Relaxed structures: ZnV2O6

Biaxial strain was applied to ZnV2O6 in the (001) plane. Positive strain is tensile. The atoms and the rest of the lattice relaxed, so that the only stress is the imposed one.

ZnV2O6 (C2), +0.8% biaxial strain in the (001) plane, relaxed in PBE (doubtful: this method may have relaxed the cell to another structure than the given one):
{"group": "C2", "cell": {"a": 10.316, "b": 3.685, "c": 6.846, "beta": 91.84}, "sites": [["O", "4c", 0.1031, 0.9966, 0.8005], ["O", "4c", 0.1331, 0.5087, 0.1565], ["O", "4c", 0.2471, 0.5031, 0.6049], ["V", "4c", 0.2421, 0.0038, 0.6839], ["Zn", "2a", 0, 0.7677, 0]]}

ZnV2O6 (C2), +1.6% biaxial strain in the (001) plane, relaxed in PBE (doubtful: this method may have relaxed the cell to another structure than the given one):
{"group": "C2", "cell": {"a": 10.398, "b": 3.715, "c": 6.798, "beta": 91.51}, "sites": [["O", "4c", 0.1059, 0.9961, 0.8041], ["O", "4c", 0.1315, 0.5102, 0.1596], ["O", "4c", 0.2471, 0.5036, 0.6057], ["V", "4c", 0.2432, 0.0045, 0.6837], ["Zn", "2a", 0, 0.7632, 0]]}

ZnV2O6 (C2), +2.4% biaxial strain in the (001) plane, relaxed in PBE (doubtful: this method may have relaxed the cell to another structure than the given one):
{"group": "C2", "cell": {"a": 10.482, "b": 3.744, "c": 6.77, "beta": 90.26}, "sites": [["O", "4c", 0.1171, 0.9966, 0.8192], ["O", "4c", 0.1213, 0.5122, 0.1747], ["O", "4c", 0.2495, 0.5045, 0.6065], ["V", "4c", 0.2489, 0.0046, 0.6833], ["Zn", "2a", 0, 0.7561, 0]]}

ZnV2O6 (C2), +2.4% biaxial strain in the (001) plane, other dimensions held, relaxed in PBE (doubtful: this method may have relaxed the cell to another structure than the given one):
{"group": "C2", "cell": {"a": 10.48, "b": 3.744, "c": 6.886, "beta": 92.39}, "sites": [["O", "4c", 0.1142, 0.9899, 0.8112], ["O", "4c", 0.1249, 0.5134, 0.1694], ["O", "4c", 0.2461, 0.5017, 0.6042], ["V", "4c", 0.2456, 0.0023, 0.6825], ["Zn", "2a", 0, 0.7774, 0]]}
